Relaxed structures: BiAsO4

Biaxial strain was applied to BiAsO4 in the (001) plane. Positive strain is tensile. The atoms and the rest of the lattice relaxed, so that the only stress is the imposed one.

BiAsO4 (I41/a), relaxed in PBE (VASP):
{"group": "I4_1/a", "origin": 2, "cell": {"a": 5.159, "c": 11.868}, "sites": [["As", "4a", 0, 0.25, 0.125], ["Bi", "4b", 0, 0.25, 0.625], ["O", "16f", 0.1428, 0.003, 0.2024]]}

BiAsO4 (I41/a), -2% biaxial strain in the (001) plane, relaxed in PBE (VASP):
{"group": "I4_1/a", "origin": 2, "cell": {"a": 5.056, "c": 12.139}, "sites": [["As", "4a", 0, 0.25, 0.125], ["Bi", "4b", 0, 0.25, 0.625], ["O", "16f", 0.1432, 0.0011, 0.2022]]}

BiAsO4 (I41/a), -1% biaxial strain in the (001) plane, relaxed in PBE (VASP):
{"group": "I4_1/a", "origin": 2, "cell": {"a": 5.107, "c": 12.0}, "sites": [["As", "4b", 0, 0.25, 0.625], ["Bi", "4a", 0, 0.25, 0.125], ["O", "16f", 0.1431, 0.0021, 0.7023]]}

BiAsO4 (I41/a), +1% biaxial strain in the (001) plane, relaxed in PBE (VASP):
{"group": "I4_1/a", "origin": 2, "cell": {"a": 5.211, "c": 11.743}, "sites": [["As", "4a", 0, 0.25, 0.125], ["Bi", "4b", 0, 0.25, 0.625], ["O", "16f", 0.1421, 0.004, 0.2026]]}

BiAsO4 (I41/a), +2% biaxial strain in the (001) plane, relaxed in PBE (VASP):
{"group": "I4_1/a", "origin": 2, "cell": {"a": 5.262, "c": 11.621}, "sites": [["As", "4a", 0, 0.25, 0.125], ["Bi", "4b", 0, 0.25, 0.625], ["O", "16f", 0.1411, 0.0049, 0.2029]]}

BiAsO4 (I41/a), +2% biaxial strain in the (001) plane, other dimensions held, relaxed in PBE (VASP):
{"group": "I4_1/a", "origin": 2, "cell": {"a": 5.262, "c": 11.868}, "sites": [["As", "4a", 0, 0.25, 0.125], ["Bi", "4b", 0, 0.25, 0.625], ["O", "16f", 0.1408, 0.0044, 0.2016]]}
